W4Ru3Al (Pmmm)

W4Ru3Al was derived from Ti4Ru3Al (Pmmm) by replacing Ti by W.

Method
The geometry is from r2SCAN (VASP, 450 eV cutoff) under symmetry constraints. Values from the machine-learned potential MACE-MPA-0 follow a separate relaxation.

Computing times, on virtual CPUs of a shared Intel Xeon server
Method | k-points | One run
r2SCAN (VASP) | 13×9×5 | not given
r2SCAN (GPAW) | 13×9×5 | 6.2 min on 8 CPUs
rMS-RPBEl (VASP) | 13×9×5 | not given
TPSS (VASP) | 13×9×5 | not given
MACE-MPA-0 | n/a | under 1 s on 1 CPU
One run is the wall time to compute the 8-atom cell from scratch, at fixed geometry with those k-points, plus any analysis of its bands, orbitals and charges, which differs between methods.

A machine-learned potential finds that this structure, once disturbed, distorts and gains at least 240 meV per atom. The density of states is a broadened average over interpolated bands, and can be 20% or more from the value at the Fermi level itself.

Structure
The crystal is orthorhombic (Pmmm). Its primitive cell in extended XYZ format, in Å:
8
Lattice="2.817 0 0 0 4.624 0 0 0 9.2158" pbc="T T T"
Al 1.408 2.312 4.608
W 0 0 0
W 0 0 4.608
W 0 2.312 2.259
W 0 2.312 6.957
Ru 1.408 2.312 0
Ru 1.408 0 2.354
Ru 1.408 0 6.861

Stability
At 0 K, MACE-MPA-0 finds it unstable, with imaginary vibration at the zone centre (down to 123i cm⁻¹).

Properties
Method | Volume per atom (Å³) | Density of states at E_F (states/eV per atom)
r2SCAN | 15.01 | 1.07
MACE-MPA-0 | 15.09 | n/a

It has no band gap in r2SCAN, and the states at the Fermi level are mainly Ru d and W d.